Relaxed structures from a DFT study of Fe on B's site in BN (F-43m)

They can include metastable forms and reference structures, such as a clean host or a free molecule. Learned potentials proposed many of the starting structures, and made any amorphous part.

A periodic cell (B63FeN64, charge +2, atomic moments summing to 1 μB), relaxed in r2SCAN:
128
Lattice="-7.2194 0 7.2194 0 7.2194 7.2194 -7.2194 7.2194 0" pbc="T T T"
B -1.853 1.849 0.011
B -3.61 3.607 0.004
B -5.369 5.365 0.012
Fe -7.221 7.217 0.022
B -0.016 1.842 1.84
B -1.812 3.614 1.808
B -7.206 5.372 1.84
B -3.602 5.404 1.808
B -1.859 0.017 1.851
B -5.364 7.198 1.85
N -2.709 2.706 2.705
N -4.514 4.509 2.704
N -6.319 6.314 2.705
N -8.122 8.119 2.705
B -3.613 0.009 3.608
B -1.812 1.809 3.614
B -7.213 3.606 3.607
B -3.612 3.607 3.607
B -0.009 3.607 3.607
B -9.028 5.412 3.62
B -5.411 5.404 3.615
B -1.811 5.405 3.6
B -7.221 7.217 3.62
B -3.608 7.206 3.608
B -5.413 9.021 3.62
N -4.514 2.706 4.508
N -6.32 4.509 4.508
N -2.709 4.508 4.507
N -8.124 6.314 4.508
N -4.515 6.313 4.507
N -9.927 8.121 4.508
N -6.318 8.119 4.509
N -8.122 9.924 4.508
B -5.372 0.018 5.365
B -7.205 1.839 5.375
B -3.601 1.81 5.404
B -9.028 3.618 5.414
B -5.411 3.615 5.405
B -1.81 3.6 5.404
B -10.819 5.411 5.413
B -7.22 5.415 5.414
B -3.621 5.405 5.403
B -0.017 5.375 5.374
B -9.023 7.22 5.414
B -5.419 7.214 5.414
B -1.851 7.196 5.366
B -7.222 9.019 5.415
B -3.624 9.022 5.412
B -5.413 10.815 5.414
N -6.32 2.708 6.313
N -8.124 4.51 6.313
N -4.514 4.51 6.311
N -9.925 6.314 6.312
N -6.319 6.314 6.313
N -2.716 6.313 6.313
N -11.726 8.12 6.312
N -8.122 8.119 6.313
N -4.516 8.12 6.314
N -9.926 9.925 6.31
N -6.318 9.924 6.313
N -8.12 11.726 6.313
B -5.368 1.849 7.195
B -7.221 3.62 7.217
B -3.612 3.606 7.204
B -9.023 5.414 7.219
B -5.42 5.413 7.214
B -1.855 5.364 7.194
B -10.815 7.217 7.216
B -7.221 7.216 7.216
B -3.627 7.217 7.217
B -9.023 9.019 7.213
B -5.42 9.019 7.22
B -7.221 10.813 7.218
N -8.122 2.707 8.119
N -9.927 4.509 8.12
N -6.318 4.51 8.119
N -11.727 6.313 8.119
N -8.123 6.314 8.117
N -4.516 6.314 8.118
N -9.925 8.119 8.118
N -6.319 8.119 8.118
N -2.715 8.12 8.118
N -11.716 9.938 8.126
N -8.124 9.922 8.119
N -4.514 9.924 8.119
N -9.945 11.714 8.125
N -6.319 11.726 8.119
N -13.416 8.214 8.211
N -8.247 13.438 8.212
B -5.415 3.62 9.023
B -7.223 5.414 9.019
B -3.627 5.411 9.024
B -9.022 7.213 9.019
B -5.419 7.219 9.019
B -10.814 9.021 9.024
B -7.219 9.018 9.019
B -3.62 9.029 9.028
B -9.027 10.813 9.022
B -5.41 10.819 9.027
N -8.123 4.509 9.924
N -9.927 6.312 9.923
N -6.318 6.314 9.922
N -11.714 8.124 9.939
N -8.123 8.118 9.922
N -4.515 8.122 9.923
N -13.532 9.934 9.934
N -9.927 9.925 9.925
N -6.319 9.924 9.924
N -11.734 11.728 9.926
N -8.129 11.719 9.933
N -9.947 13.528 9.939
B -5.415 5.413 10.816
B -7.22 7.217 10.813
B -9.026 9.021 10.815
B -5.411 9.028 10.819
B -10.83 10.826 10.828
N -8.122 6.313 11.724
N -9.94 8.124 11.717
N -6.32 8.121 11.725
N -11.733 9.925 11.728
N -8.129 9.93 11.722
N -13.532 11.722 11.722
N -9.929 11.728 11.729
N -11.719 13.529 11.717
N -8.229 8.199 13.448
N -13.432 13.453 13.447
N -9.942 9.935 13.53
N -11.719 11.717 13.531

A periodic cell (B63FeN64, charge +2, atomic moments summing to 2.8 μB), relaxed in r2SCAN:
128
Lattice="-7.2194 0 7.2194 0 7.2194 7.2194 -7.2194 7.2194 0" pbc="T T T"
B -1.865 1.864 0.01
B -3.612 3.609 0.008
B -5.359 5.354 0.009
B -1.852 0.024 1.841
B -3.623 1.813 1.814
B -0.025 1.853 1.842
B -5.41 3.597 1.814
B -1.815 3.622 1.814
B -7.2 5.366 1.842
B -3.601 5.407 1.814
B -5.372 7.195 1.841
N -2.712 2.709 2.708
N -4.513 4.51 2.708
N -6.318 6.316 2.705
N -8.125 8.123 2.705
B -3.612 0.012 3.61
B -5.412 1.809 3.607
B -1.814 1.812 3.616
B -7.212 3.61 3.61
B -3.613 3.61 3.611
B -0.013 3.61 3.61
B -9.026 5.415 3.619
B -5.41 5.407 3.616
B -1.812 5.41 3.607
B -7.222 7.219 3.618
B -3.612 7.207 3.611
B -5.418 9.024 3.619
N -4.514 2.708 4.512
N -6.319 4.514 4.509
N -2.71 4.511 4.512
N -8.124 6.318 4.509
N -4.516 6.316 4.509
N -9.928 8.122 4.509
N -6.32 8.121 4.509
N -8.125 9.924 4.509
B -5.369 0.01 5.378
B -3.602 1.811 5.406
B -7.214 1.856 5.378
B -9.031 3.624 5.416
B -5.411 3.621 5.406
B -1.813 3.598 5.406
B -10.818 5.41 5.416
B -7.22 5.418 5.417
B -3.622 5.408 5.406
B -9.024 7.221 5.417
B -5.42 7.218 5.417
B -1.855 7.208 5.379
B -7.223 9.02 5.417
B -3.626 9.028 5.416
B -5.413 10.815 5.415
B -7.23 12.582 5.377
N -6.319 2.717 6.314
N -8.125 4.515 6.315
N -4.515 4.513 6.314
N -9.927 6.317 6.316
N -6.32 6.318 6.315
N -2.717 6.316 6.315
N -11.727 8.122 6.315
N -8.124 8.121 6.315
N -4.517 8.122 6.316
N -9.928 9.925 6.313
N -6.319 9.923 6.315
N -8.124 11.721 6.314
B -5.373 1.851 7.19
B -7.224 3.627 7.222
B -3.612 3.61 7.2
B -9.024 5.417 7.223
B -5.421 5.419 7.218
B -1.851 5.368 7.19
B -10.816 7.217 7.222
B -7.222 7.219 7.221
B -3.627 7.221 7.221
B -9.023 9.02 7.218
B -5.42 9.021 7.223
B -7.219 10.812 7.222
N -8.13 2.719 8.122
N -9.928 4.513 8.124
N -6.319 4.515 8.122
N -11.725 6.311 8.122
N -8.124 6.317 8.122
N -4.517 6.317 8.122
N -9.927 8.121 8.122
N -6.32 8.121 8.122
N -2.719 8.127 8.122
N -11.721 9.941 8.126
N -8.124 9.923 8.121
N -4.515 9.925 8.124
N -9.942 11.717 8.126
N -6.314 11.72 8.123
N -13.43 8.236 8.226
N -8.233 13.422 8.226
B -5.418 3.623 9.025
B -7.224 5.42 9.025
B -3.626 5.415 9.024
B -9.022 7.217 9.025
B -5.422 7.221 9.025
B -10.818 9.023 9.024
B -7.22 9.019 9.025
B -9.025 10.815 9.025
N -8.125 4.515 9.929
N -9.927 6.316 9.929
N -6.319 6.317 9.929
N -11.721 8.126 9.936
N -8.124 8.122 9.929
N -4.517 8.122 9.929
N -13.536 9.941 9.936
N -9.929 9.926 9.925
N -6.319 9.924 9.929
N -11.734 11.731 9.925
N -8.128 11.717 9.936
N -9.942 13.532 9.935
B -5.416 5.412 10.82
B -7.222 7.219 10.824
B -9.028 9.026 10.82
B -10.831 10.829 10.828
N -8.121 6.319 11.739
N -9.944 8.129 11.718
N -6.322 8.12 11.739
N -11.735 9.925 11.727
N -8.13 9.944 11.717
N -13.533 11.714 11.717
N -9.928 11.732 11.727
N -11.719 13.529 11.718
N -8.263 8.267 13.447
N -13.4 13.391 13.447
N -9.953 9.951 13.534
N -11.709 11.706 13.534
Fe -7.222 7.219 14.411

A periodic cell (B139FeN140, charge -1, atomic moments summing to 3.6 μB), relaxed in r2SCAN:
280
Lattice="0 -10.829 -7.2194 10.829 7.2194 0 7.2194 0 10.829" pbc="T T T"
N 2.749 -8.085 -6.311
N 1.066 -9.777 -6.167
N 9.763 -4.66 -6.169
B 3.623 -9.017 -5.402
B 1.817 -7.209 -5.408
B 5.416 -7.221 -5.41
B 7.207 -5.423 -5.404
B 8.994 -3.64 -5.388
B 10.861 -1.783 -5.394
N 2.746 -9.921 -4.472
N 0.908 -8.085 -4.479
N 4.521 -8.119 -4.502
N 2.716 -6.309 -4.509
N 6.311 -6.322 -4.503
N 4.518 -4.511 -4.513
N 8.083 -4.517 -4.474
N 6.317 -2.706 -4.514
N 9.928 -2.709 -4.51
B 1.812 -9.014 -3.599
B 3.613 -7.216 -3.606
B 7.217 -7.223 -3.602
B 1.81 -5.413 -3.611
B 5.414 -5.415 -3.605
B 9.013 -5.423 -3.597
B 3.617 -3.612 -3.613
B 7.207 -3.612 -3.597
B 10.826 -3.609 -3.615
B 9.027 -1.807 -3.614
B 10.833 0.015 -3.598
N 2.71 -8.113 -2.7
N 6.318 -8.124 -2.701
N 4.513 -6.316 -2.706
N 8.117 -6.323 -2.696
N 2.715 -4.517 -2.711
N 6.31 -4.511 -2.698
N 9.923 -4.514 -2.704
N 4.524 -2.712 -2.713
N 8.12 -2.706 -2.704
N 11.728 -2.703 -2.708
N 6.32 -0.903 -2.71
N 9.925 -0.899 -2.706
N 8.121 0.902 -2.709
N 11.732 0.915 -2.699
B 3.608 -9.019 -1.803
B 5.414 -7.216 -1.804
B 3.613 -5.415 -1.805
B 7.217 -5.413 -1.803
B 10.826 -5.415 -1.804
B 1.815 -3.619 -1.812
B 5.416 -3.613 -1.802
B 9.023 -3.609 -1.805
B 12.627 -3.607 -1.811
B 3.625 -1.815 -1.814
B 7.221 -1.804 -1.805
B 10.827 -1.801 -1.808
B 5.417 -0.002 -1.806
B 9.023 0 -1.806
B 12.633 0.008 -1.802
B 7.22 1.804 -1.805
B 10.828 1.812 -1.801
N 1.064 -1.052 -1.05
N 4.507 -8.114 -0.907
N 8.123 -8.125 -0.899
N 2.705 -6.311 -0.901
N 6.318 -6.31 -0.908
N 9.925 -6.319 -0.9
N 4.52 -4.52 -0.9
N 8.122 -4.511 -0.901
N 11.728 -4.512 -0.903
N 2.747 -2.744 -0.907
N 6.319 -2.707 -0.901
N 9.925 -2.705 -0.902
N 13.523 -2.704 -0.914
N 4.518 -0.906 -0.904
N 8.121 -0.901 -0.9
N 11.726 -0.897 -0.904
N 6.318 0.9 -0.902
N 9.922 0.904 -0.902
N 8.118 2.703 -0.902
N 11.731 2.71 -0.902
N 9.927 4.51 -0.898
B 5.406 -9.015 -0.009
B 3.605 -7.212 -0.002
B 7.217 -7.21 -0.01
B 5.417 -5.414 -0.002
B 9.025 -5.415 0.001
B 12.632 -5.414 0
B 3.623 -3.621 -0.002
B 7.22 -3.61 0.001
B 10.828 -3.608 -0.002
B 14.422 -3.605 -0.015
B 1.834 -1.832 -0.03
B 5.415 -1.806 0.001
B 9.023 -1.804 0
B 12.627 -1.8 -0.006
Fe 0 0 0
B 3.609 -0.003 0.001
B 7.217 -0.001 0.002
B 10.825 0.005 -0.001
B 5.41 1.799 0.002
B 9.021 1.806 0.002
B 12.631 1.811 0.001
B 7.203 3.595 0.005
B 10.827 3.616 0.002
B 8.993 5.387 0.031
N 6.312 -8.088 0.87
N 4.506 -6.306 0.898
N 8.124 -6.315 0.902
N 11.73 -6.319 0.901
N 2.705 -4.51 0.904
N 6.319 -4.512 0.903
N 9.927 -4.51 0.901
N 13.53 -4.512 0.898
N 4.517 -2.709 0.905
N 8.122 -2.707 0.903
N 11.728 -2.704 0.899
N 15.3 -2.701 0.863
N 2.715 -0.902 0.903
N 6.318 -0.904 0.906
N 9.925 -0.901 0.903
N 13.523 -0.893 0.895
N 4.514 0.9 0.907
N 8.118 0.9 0.905
N 11.725 0.907 0.902
N 6.306 2.695 0.906
N 9.92 2.706 0.907
N 8.081 4.473 0.909
N 11.726 4.512 0.9
B 7.188 -9.004 1.785
B 5.405 -7.206 1.796
B 9.023 -7.224 1.809
B 7.221 -5.415 1.804
B 10.829 -5.415 1.803
B 5.415 -3.609 1.806
B 9.025 -3.61 1.804
B 12.633 -3.608 1.801
B 16.213 -3.578 1.776
B 3.608 -1.802 1.804
B 7.22 -1.806 1.806
B 10.828 -1.803 1.803
B 14.424 -1.793 1.793
B 1.834 0.031 1.834
B 5.413 -0.002 1.809
B 9.023 0 1.806
B 12.627 0.008 1.802
B 7.214 1.799 1.81
B 10.824 1.808 1.806
B 14.432 1.812 1.804
B 9.012 3.598 1.816
B 12.626 3.616 1.802
B 10.795 5.395 1.827
N 6.155 -9.778 2.558
N 8.121 -8.12 2.71
N 6.316 -6.313 2.704
N 9.932 -6.314 2.706
N 4.51 -4.51 2.707
N 8.125 -4.512 2.707
N 11.732 -4.511 2.704
N 15.333 -4.51 2.707
N 6.32 -2.709 2.709
N 9.928 -2.707 2.706
N 13.532 -2.703 2.701
N 4.516 -0.905 2.713
N 8.122 -0.904 2.709
N 11.729 -0.9 2.705
N 15.302 -0.863 2.699
N 6.316 0.897 2.713
N 9.924 0.901 2.71
N 13.523 0.916 2.706
N 8.114 2.696 2.716
N 11.725 2.709 2.71
N 9.918 4.479 2.743
N 13.532 4.515 2.707
N 11.727 6.321 2.711
B 9.056 -8.997 3.641
B 7.221 -7.224 3.607
B 10.847 -7.206 3.614
B 5.414 -5.414 3.608
B 9.028 -5.418 3.608
B 12.641 -5.41 3.609
B 7.221 -3.612 3.609
B 10.833 -3.611 3.606
B 14.441 -3.607 3.608
B 5.415 -1.807 3.611
B 9.025 -1.806 3.61
B 12.636 -1.803 3.605
B 16.214 -1.776 3.576
B 3.624 0.003 3.627
B 7.219 -0.004 3.615
B 10.829 0.001 3.61
B 14.425 0.017 3.602
B 5.418 1.803 3.619
B 9.021 1.799 3.617
B 12.626 1.812 3.608
B 10.821 3.599 3.624
B 14.435 3.613 3.608
B 12.629 5.42 3.608
N 8.126 -6.317 4.51
N 11.745 -6.307 4.513
N 6.317 -4.512 4.51
N 9.932 -4.513 4.507
N 13.537 -4.511 4.513
N 4.511 -2.708 4.511
N 8.125 -2.711 4.51
N 11.735 -2.708 4.506
N 15.335 -2.707 4.508
N 6.319 -0.906 4.515
N 9.929 -0.905 4.511
N 13.536 -0.899 4.507
N 17.149 -0.898 4.507
N 4.522 0.903 4.527
N 8.121 0.897 4.517
N 11.731 0.903 4.512
N 15.339 0.908 4.51
N 9.925 2.696 4.524
N 13.534 2.709 4.513
N 11.73 4.511 4.517
N 13.537 6.317 4.516
B 7.222 -5.419 5.409
B 10.837 -5.411 5.414
B 5.415 -3.609 5.414
B 9.03 -3.615 5.409
B 12.639 -3.609 5.412
B 7.222 -1.808 5.416
B 10.836 -1.808 5.409
B 14.443 -1.807 5.407
B 5.419 0 5.423
B 9.026 -0.005 5.418
B 12.639 -0.001 5.408
B 16.248 -0.002 5.409
B 7.22 1.802 5.421
B 10.828 1.799 5.42
B 14.44 1.807 5.414
B 9.022 3.603 5.421
B 12.633 3.611 5.416
B 14.438 5.414 5.415
N 8.125 -4.522 6.306
N 6.318 -2.71 6.314
N 9.935 -2.714 6.306
N 8.126 -0.908 6.316
N 11.744 -0.904 6.304
N 15.343 -0.903 6.313
N 6.318 0.903 6.321
N 9.93 0.897 6.318
N 13.539 0.903 6.315
N 17.146 0.905 6.317
N 11.732 2.706 6.319
N 15.341 2.709 6.317
N 13.536 4.512 6.319
N 15.339 6.316 6.315
B 7.224 -3.623 7.206
B 9.037 -1.816 7.208
B 12.64 -1.807 7.213
B 7.222 -0.002 7.227
B 10.847 -0.007 7.206
B 14.442 -0.002 7.215
B 9.022 1.796 7.226
B 12.636 1.804 7.22
B 16.244 1.805 7.218
B 10.827 3.606 7.222
B 14.441 3.612 7.221
B 16.247 5.418 7.223
N 8.129 -2.742 8.087
N 6.32 -0.9 8.119
N 9.968 -0.91 8.084
N 8.121 0.896 8.122
N 11.738 0.901 8.119
N 9.926 2.703 8.125
N 13.538 2.708 8.121
N 17.145 2.706 8.12
N 15.343 4.514 8.124
B 7.251 -1.827 9.004
B 9.056 -0.034 8.998
B 10.83 1.799 9.028
B 12.635 3.609 9.024
B 16.246 3.613 9.029
B 14.44 5.419 9.027
N 9.936 0.899 9.929
N 11.736 2.708 9.926
N 13.533 4.51 9.925

A periodic cell (B139FeN140, charge +1), relaxed in r2SCAN:
280
Lattice="0 -10.829 -7.2194 10.829 7.2194 0 7.2194 0 10.829" pbc="T T T"
N 2.727 -8.102 -6.314
N 1.006 -9.823 -6.213
N 9.823 -4.615 -6.213
B 3.623 -9.021 -5.41
B 1.81 -7.207 -5.41
B 5.415 -7.22 -5.413
B 7.207 -5.418 -5.41
B 8.986 -3.607 -5.375
B 10.827 -1.766 -5.375
N 2.727 -9.924 -4.492
N 0.905 -8.102 -4.492
N 4.515 -8.121 -4.509
N 2.71 -6.314 -4.511
N 6.315 -6.318 -4.51
N 4.513 -4.511 -4.513
N 8.103 -4.514 -4.492
N 6.315 -2.705 -4.51
N 9.926 -2.706 -4.508
B 1.808 -9.02 -3.596
B 3.612 -7.217 -3.607
B 7.219 -7.222 -3.607
B 1.806 -5.414 -3.61
B 5.413 -5.414 -3.608
B 9.02 -5.418 -3.596
B 3.612 -3.611 -3.612
B 7.208 -3.606 -3.597
B 10.829 -3.609 -3.603
B 5.416 -1.803 -3.609
B 9.019 -1.799 -3.601
B 10.825 0.012 -3.598
N 2.708 -8.119 -2.704
N 6.318 -8.123 -2.706
N 4.513 -6.316 -2.706
N 8.121 -6.319 -2.704
N 2.709 -4.514 -2.708
N 6.313 -4.512 -2.702
N 9.927 -4.511 -2.706
N 4.515 -2.708 -2.708
N 8.12 -2.705 -2.703
N 11.73 -2.707 -2.706
N 6.317 -0.901 -2.707
N 9.924 -0.9 -2.703
N 8.12 0.902 -2.707
N 11.731 0.907 -2.703
B 3.609 -9.023 -1.804
B 5.415 -7.218 -1.806
B 3.611 -5.416 -1.804
B 7.22 -5.412 -1.803
B 10.829 -5.416 -1.802
B 1.81 -3.622 -1.808
B 5.416 -3.609 -1.802
B 9.023 -3.608 -1.801
B 12.632 -3.611 -1.804
B 3.623 -1.809 -1.808
B 7.218 -1.802 -1.801
B 10.827 -1.803 -1.802
B 5.417 0 -1.806
B 9.021 0.002 -1.802
B 12.633 0.002 -1.801
B 7.217 1.803 -1.806
B 10.827 1.804 -1.803
N 1.005 -1.005 -1.004
N 4.511 -8.12 -0.904
N 8.124 -8.12 -0.904
N 2.707 -6.316 -0.901
N 6.317 -6.312 -0.906
N 9.928 -6.317 -0.902
N 4.517 -4.516 -0.902
N 8.122 -4.511 -0.901
N 11.731 -4.512 -0.903
N 2.727 -2.727 -0.904
N 6.318 -2.707 -0.9
N 9.926 -2.707 -0.902
N 13.532 -2.707 -0.906
N 4.513 -0.902 -0.901
N 8.121 -0.902 -0.901
N 11.73 -0.901 -0.902
N 6.316 0.901 -0.902
N 9.925 0.903 -0.901
N 8.119 2.704 -0.904
N 11.731 2.707 -0.901
N 9.926 4.509 -0.903
B 5.411 -9.02 -0.012
B 3.608 -7.217 0
B 7.223 -7.207 -0.011
B 5.417 -5.413 0.001
B 9.027 -5.412 -0.001
B 12.632 -5.416 -0.002
B 3.622 -3.621 0.004
B 7.221 -3.608 0.002
B 10.828 -3.609 0
B 14.427 -3.612 -0.011
B 1.844 -1.844 0.003
B 5.418 -1.807 0.002
B 9.024 -1.805 0.001
B 12.63 -1.804 -0.001
B 3.616 -0.001 0.001
B 7.219 -0.001 0.001
B 10.827 0 0.002
B 5.415 1.803 -0.001
B 9.022 1.802 0.001
B 12.634 1.803 0.003
B 7.208 3.597 -0.002
B 10.829 3.603 0.001
B 8.986 5.376 -0.002
Fe 10.83 7.219 0.004
N 6.315 -8.102 0.884
N 4.511 -6.315 0.902
N 8.124 -6.314 0.901
N 11.732 -6.317 0.901
N 2.709 -4.514 0.905
N 6.319 -4.512 0.903
N 9.928 -4.511 0.902
N 13.533 -4.513 0.899
N 4.516 -2.71 0.905
N 8.123 -2.707 0.904
N 11.73 -2.707 0.902
N 15.322 -2.704 0.884
N 2.711 -0.904 0.905
N 6.317 -0.903 0.904
N 9.926 -0.903 0.903
N 13.533 -0.9 0.901
N 4.513 0.901 0.903
N 8.121 0.901 0.903
N 11.73 0.903 0.903
N 6.313 2.702 0.903
N 9.926 2.706 0.903
N 8.102 4.493 0.906
N 11.733 4.509 0.904
B 7.222 -8.986 1.767
B 5.411 -7.206 1.801
B 9.03 -7.211 1.8
B 3.61 -5.413 1.807
B 7.221 -5.412 1.804
B 10.831 -5.412 1.802
B 5.418 -3.612 1.808
B 9.025 -3.609 1.805
B 12.631 -3.609 1.803
B 16.205 -3.612 1.767
B 3.618 -1.811 1.811
B 7.22 -1.806 1.806
B 10.828 -1.804 1.805
B 14.425 -1.8 1.801
B 1.844 -0.003 1.845
B 5.418 -0.003 1.807
B 9.024 -0.001 1.806
B 12.63 0.002 1.805
B 7.218 1.8 1.806
B 10.828 1.802 1.807
B 9.02 3.596 1.81
B 12.638 3.602 1.811
B 10.831 5.376 1.844
N 6.215 -9.825 2.606
N 8.123 -8.118 2.706
N 6.318 -6.316 2.708
N 9.93 -6.314 2.705
N 4.512 -4.512 2.709
N 8.123 -4.513 2.707
N 11.732 -4.511 2.706
N 15.338 -4.513 2.706
N 6.318 -2.708 2.709
N 9.927 -2.707 2.707
N 13.535 -2.707 2.707
N 4.516 -0.905 2.711
N 8.122 -0.903 2.708
N 11.731 -0.902 2.707
N 15.322 -0.883 2.704
N 6.317 0.9 2.709
N 9.926 0.901 2.708
N 13.532 0.906 2.708
N 8.12 2.703 2.71
N 11.732 2.705 2.71
N 9.923 4.493 2.728
N 13.537 4.511 2.709
N 11.732 6.316 2.711
B 9.064 -8.986 3.608
B 7.22 -7.213 3.61
B 10.841 -7.208 3.606
B 5.413 -5.413 3.61
B 9.026 -5.412 3.608
B 12.634 -5.413 3.608
B 7.22 -3.61 3.609
B 10.829 -3.608 3.608
B 14.432 -3.609 3.61
B 5.418 -1.808 3.612
B 9.025 -1.805 3.609
B 12.631 -1.803 3.609
B 16.205 -1.766 3.612
B 3.622 -0.004 3.622
B 7.221 -0.002 3.61
B 10.829 0 3.61
B 14.427 0.012 3.613
B 5.418 1.804 3.612
B 9.024 1.801 3.612
B 12.633 1.805 3.612
B 10.832 3.598 3.622
B 14.439 3.608 3.612
B 12.638 5.409 3.618
N 8.122 -6.316 4.511
N 11.736 -6.313 4.512
N 6.317 -4.514 4.511
N 9.928 -4.512 4.511
N 13.536 -4.511 4.512
N 4.512 -2.71 4.513
N 8.122 -2.709 4.511
N 11.732 -2.707 4.511
N 15.338 -2.706 4.513
N 6.318 -0.904 4.513
N 9.927 -0.903 4.512
N 13.534 -0.9 4.513
N 17.145 -0.899 4.513
N 4.516 0.902 4.517
N 8.122 0.901 4.514
N 11.732 0.903 4.513
N 15.339 0.905 4.514
N 9.927 2.703 4.517
N 13.537 2.707 4.514
N 11.733 4.51 4.516
N 13.538 6.315 4.515
B 7.219 -5.414 5.413
B 10.831 -5.411 5.414
B 5.413 -3.612 5.413
B 9.025 -3.611 5.41
B 12.633 -3.608 5.415
B 7.22 -1.808 5.412
B 10.831 -1.805 5.411
B 14.431 -1.799 5.419
B 5.416 -0.003 5.415
B 9.027 -0.001 5.412
B 12.634 0.002 5.414
B 16.238 0.008 5.419
B 7.222 1.805 5.413
B 10.832 1.804 5.415
B 14.437 1.806 5.416
B 9.026 3.61 5.416
B 12.635 3.608 5.417
B 14.439 5.41 5.415
N 8.122 -4.516 6.313
N 6.316 -2.711 6.314
N 9.929 -2.709 6.314
N 8.122 -0.903 6.316
N 11.736 -0.903 6.313
N 15.34 -0.902 6.318
N 6.318 0.901 6.317
N 9.929 0.903 6.315
N 13.537 0.903 6.318
N 17.144 0.905 6.318
N 11.733 2.707 6.318
N 15.34 2.707 6.317
N 13.536 4.51 6.318
N 15.339 6.314 6.315
B 7.217 -3.621 7.208
B 9.029 -1.809 7.206
B 7.22 -0.001 7.214
B 10.841 0.002 7.208
B 14.437 0.002 7.221
B 9.03 1.809 7.212
B 12.636 1.806 7.218
B 16.239 1.805 7.22
B 10.831 3.61 7.218
B 14.438 3.608 7.219
B 16.239 5.408 7.212
N 8.125 -2.727 8.103
N 6.316 -0.904 8.119
N 9.947 -0.906 8.103
N 8.124 0.903 8.119
N 11.735 0.903 8.12
N 9.928 2.708 8.122
N 13.536 2.707 8.121
N 17.144 2.705 8.12
N 15.34 4.511 8.122
B 7.218 -1.843 8.986
B 9.063 0.002 8.986
B 10.838 1.809 9.019
B 12.634 3.61 9.021
B 16.238 3.602 9.02
B 14.431 5.41 9.019
N 9.931 0.904 9.926
N 11.734 2.709 9.925
N 13.534 4.51 9.925
